Relaxed structures: CsCu2Cl3

In CsCu2Cl3, every Cl atom was replaced by F, Br or I. Each began in the structure of CsCu2Cl3, and the atoms and the lattice relaxed within its symmetry.

CsCu2Cl3 (Cmcm), unstable to distortion according to a learned potential, relaxed in PBEsol (GPAW):
{"group": "Cmcm", "cell": {"a": 9.707, "b": 12.221, "c": 5.163}, "sites": [["Cl", "4c", 0, 0.1015, 0.25], ["Cl", "8g", 0.2174, 0.376, 0.25], ["Cs", "4c", 0, 0.3024, 0.75], ["Cu", "8e", 0.1721, 0, 0]]}

CsCu2Cl3 (Cmcm), unstable to distortion according to a learned potential, relaxed in WC (SIESTA) (doubtful: it relaxed to a cell whose proportions differ from the given one's by over 8%):
{"group": "Cmcm", "cell": {"a": 9.125, "b": 11.844, "c": 5.488}, "sites": [["Cl", "4c", 0, 0.1271, 0.25], ["Cl", "8g", 0.2203, 0.3831, 0.25], ["Cs", "4c", 0, 0.3226, 0.75], ["Cu", "8e", 0.1445, 0, 0]]}

CsCu2F3 (Cmcm), unstable to distortion according to a learned potential, relaxed in WC (SIESTA):
{"group": "Cmcm", "cell": {"a": 5.728, "b": 13.331, "c": 5.145}, "sites": [["Cs", "4c", 0, 0.2841, 0.75], ["Cu", "8e", 0.2344, 0.5, 0], ["F", "4c", 0, 0.0938, 0.25], ["F", "8g", 0.2294, 0.3917, 0.25]]}

CsCu2Br3 (Cmcm), relaxed in WC (SIESTA) (doubtful: it relaxed to a cell whose proportions differ from the given one's by over 8%):
{"group": "Cmcm", "cell": {"a": 9.486, "b": 12.343, "c": 5.761}, "sites": [["Br", "4c", 0, 0.1319, 0.25], ["Br", "8g", 0.2199, 0.3821, 0.25], ["Cs", "4c", 0, 0.3307, 0.75], ["Cu", "8e", 0.1376, 0, 0]]}

CsCu2I3 (Cmcm), relaxed in PBEsol (GPAW):
{"group": "Cmcm", "cell": {"a": 11.37, "b": 13.655, "c": 5.365}, "sites": [["Cs", "4c", 0, 0.3103, 0.25], ["Cu", "8e", 0.1585, 0, 0], ["I", "4c", 0, 0.1083, 0.75], ["I", "8g", 0.222, 0.3723, 0.75]]}

CsCu2Br3 (Cmcm), held on the lattice of CsCu2Cl3, relaxed in PBEsol (GPAW):
{"group": "Cmcm", "cell": {"a": 9.707, "b": 12.219, "c": 5.163}, "sites": [["Br", "4c", 0, 0.1375, 0.75], ["Br", "8g", 0.2233, 0.375, 0.75], ["Cs", "4c", 0, 0.3363, 0.25], ["Cu", "8e", 0.1355, 0, 0]]}

CsCu2Br3 (Cmcm), held on the lattice of CsCu2Cl3, relaxed in WC (SIESTA) (doubtful: it relaxed to a cell whose proportions differ from the given one's by over 8%):
{"group": "Cmcm", "cell": {"a": 9.123, "b": 11.849, "c": 5.488}, "sites": [["Br", "4c", 0, 0.1396, 0.25], ["Br", "8g", 0.2153, 0.3735, 0.25], ["Cs", "4c", 0, 0.3378, 0.75], ["Cu", "8e", 0.1408, 0, 0]]}
